Relaxed structures: ZrO2

In ZrO2, one Zr atom in 8 was replaced by Ti, Nb or Bi. All runs used one cell of 24 atoms, in which the atoms and the lattice relaxed.

ZrO2 (P42/nmc), relaxed in LDA (Quantum ESPRESSO):
{"group": "P4_2/nmc", "origin": 2, "cell": {"a": 3.555, "c": 5.106}, "sites": [["O", "4d", 0.25, 0.25, 0.4575], ["Zr", "2b", 0.25, 0.75, 0.75]]}

Ti substituting for Zr in ZrO2 (P42/nmc), 1 in 8, relaxed in LDA (Quantum ESPRESSO):
{"group": "I-4m2", "cell": {"a": 7.113, "c": 10.061}, "sites": [["O", "8i", 0, 0.2144, 0.8929], ["O", "8i", 0, 0.228, 0.3861], ["O", "8i", 0, 0.2831, 0.6416], ["O", "8i", 0, 0.2849, 0.1425], ["Ti", "2a", 0, 0, 0], ["Zr", "2b", 0, 0, 0.5], ["Zr", "4f", 0, 0.5, 0.0021], ["Zr", "8h", 0.2479, 0.2521, 0.25]]}

Nb substituting for Zr in ZrO2 (P42/nmc), 1 in 8, spin-polarized, relaxed in LDA (Quantum ESPRESSO):
{"group": "I-4m2", "cell": {"a": 7.105, "c": 10.145}, "sites": [["Nb", "2a", 0, 0, 0], ["O", "8i", 0, 0.2383, 0.8964], ["O", "8i", 0, 0.2416, 0.3933], ["O", "8i", 0, 0.2625, 0.1434], ["O", "8i", 0, 0.2652, 0.6451], ["Zr", "2b", 0, 0, 0.5], ["Zr", "4f", 0, 0.5, 0.5001], ["Zr", "8h", 0.2492, 0.2508, 0.25]]}

Bi substituting for Zr in ZrO2 (P42/nmc), 1 in 8, spin-polarized, relaxed in LDA (Quantum ESPRESSO):
{"group": "I-4m2", "cell": {"a": 7.174, "c": 10.343}, "sites": [["Bi", "2a", 0, 0, 0], ["O", "8i", 0, 0.2416, 0.6483], ["O", "8i", 0, 0.2511, 0.3995], ["O", "8i", 0, 0.2562, 0.1505], ["O", "8i", 0, 0.2622, 0.8912], ["Zr", "2b", 0, 0, 0.5], ["Zr", "4f", 0, 0.5, 0.0047], ["Zr", "8h", 0.2487, 0.2513, 0.75]]}
